Relaxed structures: HgZn2SeTe2

In HgZn2SeTe2, one Zn atom in 12 (site 2 of 4) was replaced by Al, Cd or Au. All runs used one cell of 36 atoms, in which the atoms and the lattice relaxed.

HgZn2SeTe2 (P3m1), relaxed in r2SCAN:
{"group": "P3m1", "cell": {"a": 4.328, "c": 21.26}, "sites": [["Hg", "1a", 0, 0, 0.236], ["Hg", "1c", "2/3", "1/3", 0.5908], ["Se", "1b", "1/3", "2/3", 0.0446], ["Se", "1c", "2/3", "1/3", 0.1906], ["Te", "1a", 0, 0, 0.3682], ["Te", "1a", 0, 0, 0.8873], ["Te", "1b", "1/3", "2/3", 0.5329], ["Te", "1c", "2/3", "1/3", 0.7218], ["Zn", "1a", 0, 0, 0.7633], ["Zn", "1b", "1/3", "2/3", 0.4092], ["Zn", "1b", "1/3", "2/3", 0.9294], ["Zn", "1c", "2/3", "1/3", 0.0759]]}

HgZn2SeTe2 (P3m1), relaxed in PBEsol:
{"group": "P3m1", "cell": {"a": 4.294, "c": 21.118}, "sites": [["Hg", "1a", 0, 0, 0.2349], ["Hg", "1c", "2/3", "1/3", 0.5912], ["Se", "1b", "1/3", "2/3", 0.045], ["Se", "1c", "2/3", "1/3", 0.1909], ["Te", "1a", 0, 0, 0.3679], ["Te", "1a", 0, 0, 0.8875], ["Te", "1b", "1/3", "2/3", 0.533], ["Te", "1c", "2/3", "1/3", 0.722], ["Zn", "1a", 0, 0, 0.7637], ["Zn", "1b", "1/3", "2/3", 0.4086], ["Zn", "1b", "1/3", "2/3", 0.9298], ["Zn", "1c", "2/3", "1/3", 0.0756]]}

HgZn2SeTe2 (P3m1), relaxed in r2SCAN+D3(BJ)-ATM:
{"group": "P3m1", "cell": {"a": 4.307, "c": 21.173}, "sites": [["Hg", "1a", 0, 0, 0.2361], ["Hg", "1c", "2/3", "1/3", 0.591], ["Se", "1b", "1/3", "2/3", 0.0447], ["Se", "1c", "2/3", "1/3", 0.1905], ["Te", "1a", 0, 0, 0.3681], ["Te", "1a", 0, 0, 0.8874], ["Te", "1b", "1/3", "2/3", 0.5328], ["Te", "1c", "2/3", "1/3", 0.7219], ["Zn", "1a", 0, 0, 0.7633], ["Zn", "1b", "1/3", "2/3", 0.4091], ["Zn", "1b", "1/3", "2/3", 0.9294], ["Zn", "1c", "2/3", "1/3", 0.0757]]}

HgZn2SeTe2 (P3m1), relaxed in HISS:
{"group": "P3m1", "cell": {"a": 4.319, "c": 21.162}, "sites": [["Hg", "1a", 0, 0, 0.236], ["Hg", "1b", "1/3", "2/3", 0.5897], ["Se", "1b", "1/3", "2/3", 0.1922], ["Se", "1c", "2/3", "1/3", 0.045], ["Te", "1a", 0, 0, 0.368], ["Te", "1a", 0, 0, 0.887], ["Te", "1b", "1/3", "2/3", 0.7206], ["Te", "1c", "2/3", "1/3", 0.5338], ["Zn", "1a", 0, 0, 0.7623], ["Zn", "1b", "1/3", "2/3", 0.0768], ["Zn", "1c", "2/3", "1/3", 0.4094], ["Zn", "1c", "2/3", "1/3", 0.9292]]}

HgZn2SeTe2 (P3m1), relaxed in HSE06:
{"group": "P3m1", "cell": {"a": 4.347, "c": 21.295}, "sites": [["Hg", "1a", 0, 0, 0.2361], ["Hg", "1c", "2/3", "1/3", 0.5896], ["Se", "1b", "1/3", "2/3", 0.0449], ["Se", "1c", "2/3", "1/3", 0.1922], ["Te", "1a", 0, 0, 0.3682], ["Te", "1a", 0, 0, 0.8869], ["Te", "1b", "1/3", "2/3", 0.5337], ["Te", "1c", "2/3", "1/3", 0.7207], ["Zn", "1a", 0, 0, 0.7623], ["Zn", "1b", "1/3", "2/3", 0.4094], ["Zn", "1b", "1/3", "2/3", 0.9292], ["Zn", "1c", "2/3", "1/3", 0.0767]]}

Al substituting for Zn (site 2 of 4) in HgZn2SeTe2 (P3m1), 1 in 12, relaxed in r2SCAN:
{"group": "P31m", "cell": {"a": 7.552, "c": 21.245}, "sites": [["Al", "1a", 0, 0, 0.2358], ["Hg", "1a", 0, 0, 0.7654], ["Hg", "2b", "1/3", "2/3", 0.767], ["Hg", "3c", 0, 0.3383, 0.4129], ["Se", "3c", 0, 0.3336, 0.8087], ["Se", "3c", 0, 0.6677, 0.954], ["Te", "1a", 0, 0, 0.111], ["Te", "1a", 0, 0, 0.6317], ["Te", "2b", "1/3", "2/3", 0.1107], ["Te", "2b", "1/3", "2/3", 0.6327], ["Te", "3c", 0, 0.3339, 0.2778], ["Te", "3c", 0, 0.6705, 0.4677], ["Zn", "2b", "1/3", "2/3", 0.2338], ["Zn", "3c", 0, 0.334, 0.9237], ["Zn", "3c", 0, 0.6624, 0.0679], ["Zn", "3c", 0, 0.6656, 0.5931]]}

Al substituting for Zn (site 2 of 4) in HgZn2SeTe2 (P3m1), 1 in 12, relaxed in PBEsol:
{"group": "P31m", "cell": {"a": 7.497, "c": 21.045}, "sites": [["Al", "1a", 0, 0, 0.2368], ["Hg", "1a", 0, 0, 0.7656], ["Hg", "2b", "1/3", "2/3", 0.7668], ["Hg", "3c", 0, 0.335, 0.4127], ["Se", "3c", 0, 0.3336, 0.8082], ["Se", "3c", 0, 0.6676, 0.9536], ["Te", "1a", 0, 0, 0.1109], ["Te", "1a", 0, 0, 0.6316], ["Te", "2b", "1/3", "2/3", 0.1107], ["Te", "2b", "1/3", "2/3", 0.6325], ["Te", "3c", 0, 0.3368, 0.2785], ["Te", "3c", 0, 0.6682, 0.4675], ["Zn", "2b", "1/3", "2/3", 0.2341], ["Zn", "3c", 0, 0.3338, 0.9239], ["Zn", "3c", 0, 0.6629, 0.0682], ["Zn", "3c", 0, 0.6659, 0.593]]}

Al substituting for Zn (site 2 of 4) in HgZn2SeTe2 (P3m1), 1 in 12, relaxed in r2SCAN+D3(BJ)-ATM:
{"group": "P31m", "cell": {"a": 7.517, "c": 21.146}, "sites": [["Al", "1a", 0, 0, 0.2361], ["Hg", "1a", 0, 0, 0.7654], ["Hg", "2b", "1/3", "2/3", 0.7669], ["Hg", "3c", 0, 0.3382, 0.4126], ["Se", "3c", 0, 0.3335, 0.8088], ["Se", "3c", 0, 0.6677, 0.9539], ["Te", "1a", 0, 0, 0.1111], ["Te", "1a", 0, 0, 0.6317], ["Te", "2b", "1/3", "2/3", 0.1107], ["Te", "2b", "1/3", "2/3", 0.6327], ["Te", "3c", 0, 0.3345, 0.2778], ["Te", "3c", 0, 0.6704, 0.4678], ["Zn", "2b", "1/3", "2/3", 0.2338], ["Zn", "3c", 0, 0.3336, 0.9239], ["Zn", "3c", 0, 0.6626, 0.0679], ["Zn", "3c", 0, 0.6657, 0.5931]]}

Al substituting for Zn (site 2 of 4) in HgZn2SeTe2 (P3m1), 1 in 12, relaxed in HSE06:
{"group": "P31m", "cell": {"a": 7.584, "c": 21.349}, "sites": [["Al", "1a", 0, 0, 0.2368], ["Hg", "1a", 0, 0, 0.7663], ["Hg", "2b", "1/3", "2/3", 0.7665], ["Hg", "3c", 0, 0.3305, 0.4136], ["Se", "3c", 0, 0.3334, 0.8076], ["Se", "3c", 0, 0.6678, 0.955], ["Te", "1a", 0, 0, 0.113], ["Te", "1a", 0, 0, 0.6314], ["Te", "2b", "1/3", "2/3", 0.1118], ["Te", "2b", "1/3", "2/3", 0.6317], ["Te", "3c", 0, 0.331, 0.2787], ["Te", "3c", 0, 0.6648, 0.4659], ["Zn", "2b", "1/3", "2/3", 0.235], ["Zn", "3c", 0, 0.3335, 0.9221], ["Zn", "3c", 0, 0.6623, 0.0686], ["Zn", "3c", 0, 0.6664, 0.5926]]}

Cd substituting for Zn (site 2 of 4) in HgZn2SeTe2 (P3m1), 1 in 12, relaxed in r2SCAN:
{"group": "P31m", "cell": {"a": 7.531, "c": 21.332}, "sites": [["Cd", "1a", 0, 0, 0.2368], ["Hg", "1a", 0, 0, 0.7644], ["Hg", "2b", "1/3", "2/3", 0.7641], ["Hg", "3c", 0, 0.3373, 0.4117], ["Se", "3c", 0, 0.3332, 0.8086], ["Se", "3c", 0, 0.6651, 0.9538], ["Te", "1a", 0, 0, 0.1057], ["Te", "1a", 0, 0, 0.6326], ["Te", "2b", "1/3", "2/3", 0.1122], ["Te", "2b", "1/3", "2/3", 0.6321], ["Te", "3c", 0, 0.3504, 0.281], ["Te", "3c", 0, 0.6698, 0.4685], ["Zn", "2b", "1/3", "2/3", 0.2362], ["Zn", "3c", 0, 0.3335, 0.9229], ["Zn", "3c", 0, 0.6638, 0.0687], ["Zn", "3c", 0, 0.6672, 0.5919]]}

Cd substituting for Zn (site 2 of 4) in HgZn2SeTe2 (P3m1), 1 in 12, relaxed in PBEsol:
{"group": "P31m", "cell": {"a": 7.471, "c": 21.19}, "sites": [["Cd", "1a", 0, 0, 0.2363], ["Hg", "1a", 0, 0, 0.7654], ["Hg", "2b", "1/3", "2/3", 0.7651], ["Hg", "3c", 0, 0.3373, 0.4113], ["Se", "3c", 0, 0.3333, 0.8083], ["Se", "3c", 0, 0.6652, 0.9534], ["Te", "1a", 0, 0, 0.1057], ["Te", "1a", 0, 0, 0.6329], ["Te", "2b", "1/3", "2/3", 0.112], ["Te", "2b", "1/3", "2/3", 0.6323], ["Te", "3c", 0, 0.35, 0.281], ["Te", "3c", 0, 0.6699, 0.4684], ["Zn", "2b", "1/3", "2/3", 0.2357], ["Zn", "3c", 0, 0.3332, 0.9232], ["Zn", "3c", 0, 0.6637, 0.0683], ["Zn", "3c", 0, 0.6672, 0.5925]]}

Cd substituting for Zn (site 2 of 4) in HgZn2SeTe2 (P3m1), 1 in 12, relaxed in r2SCAN+D3(BJ)-ATM:
{"group": "P31m", "cell": {"a": 7.494, "c": 21.242}, "sites": [["Cd", "1a", 0, 0, 0.2368], ["Hg", "1a", 0, 0, 0.7643], ["Hg", "2b", "1/3", "2/3", 0.764], ["Hg", "3c", 0, 0.3371, 0.4116], ["Se", "3c", 0, 0.3333, 0.8087], ["Se", "3c", 0, 0.6651, 0.9537], ["Te", "1a", 0, 0, 0.1057], ["Te", "1a", 0, 0, 0.6326], ["Te", "2b", "1/3", "2/3", 0.1121], ["Te", "2b", "1/3", "2/3", 0.6321], ["Te", "3c", 0, 0.3505, 0.281], ["Te", "3c", 0, 0.6697, 0.4686], ["Zn", "2b", "1/3", "2/3", 0.2361], ["Zn", "3c", 0, 0.3333, 0.9232], ["Zn", "3c", 0, 0.6637, 0.0687], ["Zn", "3c", 0, 0.6672, 0.592]]}

Cd substituting for Zn (site 2 of 4) in HgZn2SeTe2 (P3m1), 1 in 12, relaxed in HISS:
{"group": "P31m", "cell": {"a": 7.511, "c": 21.231}, "sites": [["Cd", "1a", 0, 0, 0.2377], ["Hg", "1a", 0, 0, 0.7642], ["Hg", "2b", "1/3", "2/3", 0.7641], ["Hg", "3c", 0, 0.3374, 0.4127], ["Se", "3c", 0, 0.3332, 0.807], ["Se", "3c", 0, 0.6653, 0.9535], ["Te", "1a", 0, 0, 0.1065], ["Te", "1a", 0, 0, 0.6326], ["Te", "2b", "1/3", "2/3", 0.1126], ["Te", "2b", "1/3", "2/3", 0.6322], ["Te", "3c", 0, 0.3493, 0.2821], ["Te", "3c", 0, 0.6698, 0.4676], ["Zn", "2b", "1/3", "2/3", 0.2373], ["Zn", "3c", 0, 0.3335, 0.9221], ["Zn", "3c", 0, 0.6639, 0.0689], ["Zn", "3c", 0, 0.6671, 0.5917]]}

Cd substituting for Zn (site 2 of 4) in HgZn2SeTe2 (P3m1), 1 in 12, relaxed in HSE06:
{"group": "P31m", "cell": {"a": 7.561, "c": 21.365}, "sites": [["Cd", "1a", 0, 0, 0.2377], ["Hg", "1a", 0, 0, 0.7641], ["Hg", "2b", "1/3", "2/3", 0.7639], ["Hg", "3c", 0, 0.3372, 0.4127], ["Se", "3c", 0, 0.3332, 0.8071], ["Se", "3c", 0, 0.6653, 0.9535], ["Te", "1a", 0, 0, 0.1066], ["Te", "1a", 0, 0, 0.6325], ["Te", "2b", "1/3", "2/3", 0.1126], ["Te", "2b", "1/3", "2/3", 0.6321], ["Te", "3c", 0, 0.3491, 0.282], ["Te", "3c", 0, 0.6696, 0.4676], ["Zn", "2b", "1/3", "2/3", 0.2373], ["Zn", "3c", 0, 0.3336, 0.9222], ["Zn", "3c", 0, 0.6639, 0.069], ["Zn", "3c", 0, 0.6671, 0.5916]]}

Au substituting for Zn (site 2 of 4) in HgZn2SeTe2 (P3m1), 1 in 12, spin-polarized, relaxed in r2SCAN:
{"group": "P31m", "cell": {"a": 7.476, "c": 21.381}, "sites": [["Au", "1a", 0, 0, 0.2344], ["Hg", "1a", 0, 0, 0.7647], ["Hg", "2b", "1/3", "2/3", 0.7643], ["Hg", "3c", 0, 0.3414, 0.4076], ["Se", "3c", 0, 0.3333, 0.8094], ["Se", "3c", 0, 0.6652, 0.9547], ["Te", "1a", 0, 0, 0.1086], ["Te", "1a", 0, 0, 0.6331], ["Te", "2b", "1/3", "2/3", 0.1133], ["Te", "2b", "1/3", "2/3", 0.6325], ["Te", "3c", 0, 0.3391, 0.2791], ["Te", "3c", 0, 0.6724, 0.4684], ["Zn", "2b", "1/3", "2/3", 0.2371], ["Zn", "3c", 0, 0.3331, 0.924], ["Zn", "3c", 0, 0.6666, 0.07], ["Zn", "3c", 0, 0.6671, 0.5915]]}

Au substituting for Zn (site 2 of 4) in HgZn2SeTe2 (P3m1), 1 in 12, spin-polarized, relaxed in PBEsol:
{"group": "P31m", "cell": {"a": 7.422, "c": 21.192}, "sites": [["Au", "1a", 0, 0, 0.2348], ["Hg", "1a", 0, 0, 0.7648], ["Hg", "2b", "1/3", "2/3", 0.7645], ["Hg", "3c", 0, 0.3417, 0.4079], ["Se", "3c", 0, 0.3333, 0.809], ["Se", "3c", 0, 0.6653, 0.9544], ["Te", "1a", 0, 0, 0.109], ["Te", "1a", 0, 0, 0.6331], ["Te", "2b", "1/3", "2/3", 0.1134], ["Te", "2b", "1/3", "2/3", 0.6324], ["Te", "3c", 0, 0.3384, 0.2791], ["Te", "3c", 0, 0.6729, 0.4682], ["Zn", "2b", "1/3", "2/3", 0.2374], ["Zn", "3c", 0, 0.3329, 0.9242], ["Zn", "3c", 0, 0.6664, 0.07], ["Zn", "3c", 0, 0.6671, 0.5915]]}

Au substituting for Zn (site 2 of 4) in HgZn2SeTe2 (P3m1), 1 in 12, spin-polarized, relaxed in r2SCAN+D3(BJ)-ATM:
{"group": "P31m", "cell": {"a": 7.44, "c": 21.294}, "sites": [["Au", "1a", 0, 0, 0.2343], ["Hg", "1a", 0, 0, 0.7647], ["Hg", "2b", "1/3", "2/3", 0.7643], ["Hg", "3c", 0, 0.3415, 0.4075], ["Se", "3c", 0, 0.3333, 0.8096], ["Se", "3c", 0, 0.6651, 0.9547], ["Te", "1a", 0, 0, 0.1084], ["Te", "1a", 0, 0, 0.6332], ["Te", "2b", "1/3", "2/3", 0.1132], ["Te", "2b", "1/3", "2/3", 0.6325], ["Te", "3c", 0, 0.3393, 0.279], ["Te", "3c", 0, 0.6725, 0.4685], ["Zn", "2b", "1/3", "2/3", 0.2369], ["Zn", "3c", 0, 0.3329, 0.9243], ["Zn", "3c", 0, 0.6664, 0.0699], ["Zn", "3c", 0, 0.6671, 0.5916]]}
